Relaxed structures: Hf5ZrN6

The amount of C in Hf5ZrN6 was varied, by putting it in place of one N atom (site 1 of 4) in cells of 24 and 12 atoms. In each cell the atoms and the lattice relaxed.

Hf5ZrN6 (P2/m), relaxed in PBE (CP2K):
{"group": "P2/m", "cell": {"a": 5.57, "b": 3.204, "c": 7.868, "beta": 90.12}, "sites": [["Hf", "1f", 0, 0.5, 0.5], ["Hf", "2m", 0.1681, 0, 0.8346], ["Hf", "2n", 0.335, 0.5, 0.1692], ["N", "1b", 0, 0.5, 0], ["N", "1d", 0.5, 0, 0], ["N", "2m", 0.1585, 0, 0.3297], ["N", "2n", 0.3248, 0.5, 0.6737], ["Zr", "1g", 0.5, 0, 0.5]]}

C substituting for N (site 1 of 4) in Hf5ZrN6 (P2/m), 8.33% C, relaxed in r2SCAN (VASP):
{"group": "C2/m", "cell": {"a": 11.128, "b": 6.411, "c": 9.619, "beta": 125.33}, "sites": [["C", "2b", 0, 0.5, 0], ["Hf", "4h", 0, 0.2494, 0.5], ["Hf", "4i", 0.0823, 0.5, 0.8354], ["Hf", "4i", 0.0829, 0, 0.8341], ["Hf", "8j", 0.1652, 0.2527, 0.1676], ["N", "2a", 0, 0, 0], ["N", "4e", 0.25, 0.25, 0], ["N", "4i", 0.1632, 0.5, 0.667], ["N", "4i", 0.1632, 0, 0.6686], ["N", "8j", 0.0768, 0.2487, 0.3288], ["Zr", "4i", 0.2494, 0.5, 0.4983]]}

C substituting for N (site 1 of 4) in Hf5ZrN6 (P2/m), 8.33% C, relaxed in PBEsol (VASP):
{"group": "C2/m", "cell": {"a": 11.062, "b": 6.38, "c": 9.568, "beta": 125.31}, "sites": [["C", "2b", 0, 0.5, 0], ["Hf", "4h", 0, 0.2506, 0.5], ["Hf", "4i", 0.2479, 0.5, 0.1653], ["Hf", "4i", 0.2491, 0, 0.166], ["Hf", "8j", 0.0017, 0.2517, 0.1673], ["N", "2a", 0, 0, 0], ["N", "4e", 0.25, 0.25, 0], ["N", "4i", 0.0028, 0, 0.6665], ["N", "4i", 0.0042, 0.5, 0.6684], ["N", "8j", 0.2486, 0.251, 0.6704], ["Zr", "4i", 0.2491, 0.5, 0.4987]]}

C substituting for N (site 1 of 4) in Hf5ZrN6 (P2/m), 8.33% C, relaxed in PBE (CP2K):
{"group": "C2/m", "cell": {"a": 11.163, "b": 6.431, "c": 9.651, "beta": 125.31}, "sites": [["C", "2a", 0, 0, 0], ["Hf", "4h", 0, 0.2504, 0.5], ["Hf", "4i", 0.0826, 0, 0.8353], ["Hf", "4i", 0.083, 0.5, 0.8341], ["Hf", "8j", 0.1653, 0.2478, 0.1675], ["N", "2b", 0, 0.5, 0], ["N", "4e", 0.25, 0.25, 0], ["N", "4i", 0.1631, 0, 0.6675], ["N", "4i", 0.1633, 0.5, 0.6691], ["N", "8j", 0.0761, 0.251, 0.3278], ["Zr", "4i", 0.2495, 0, 0.4985]]}

C substituting for N (site 1 of 4) in Hf5ZrN6 (P2/m), 16.7% C, relaxed in r2SCAN (VASP):
12
Lattice="-3.2114 0 0 0 0.0061 -5.5821 0 -7.8617 -0.0017" pbc="T T T"
N 0 -5.231 -4.7
Hf 0 -1.292 -4.63
N -1.606 -2.59 -3.774
Hf -1.606 -6.547 -3.696
Zr 0 -3.928 -2.792
C 0 0.003 -2.791
Hf -1.606 -1.309 -1.888
N -1.606 -5.266 -1.81
Hf 0 -6.564 -0.953
N 0 -2.624 -0.883
Hf -1.606 -3.931 -0.001
N -1.606 0 0

C substituting for N (site 1 of 4) in Hf5ZrN6 (P2/m), 16.7% C, relaxed in PBEsol (VASP):
12
Lattice="-3.1957 0 0 0 0.0053 -5.5478 0 -7.8221 -0.0028" pbc="T T T"
N 0 -5.205 -4.662
Hf 0 -1.288 -4.609
Hf -1.598 -6.513 -3.682
N -1.598 -2.583 -3.738
Zr 0 -3.908 -2.775
C 0 0.003 -2.774
Hf -1.598 -1.304 -1.868
N -1.598 -5.234 -1.812
Hf 0 -6.528 -0.942
N 0 -2.612 -0.889
Hf -1.598 -3.911 -0.001
N -1.598 0 0

C substituting for N (site 1 of 4) in Hf5ZrN6 (P2/m), 16.7% C, relaxed in PBE (CP2K):
12
Lattice="-3.221 0 0 0 0.0064 -5.5987 0 -7.8887 -0.0014" pbc="T T T"
N 0 -5.253 -4.717
Hf 0 -1.296 -4.647
N -1.611 -2.59 -3.788
Hf -1.611 -6.568 -3.708
Zr 0 -3.941 -2.8
C 0 0.003 -2.799
Hf -1.611 -1.314 -1.892
N -1.611 -5.292 -1.812
Hf 0 -6.586 -0.953
N 0 -2.629 -0.883
Hf -1.611 -3.944 -0.001
N -1.611 0 0
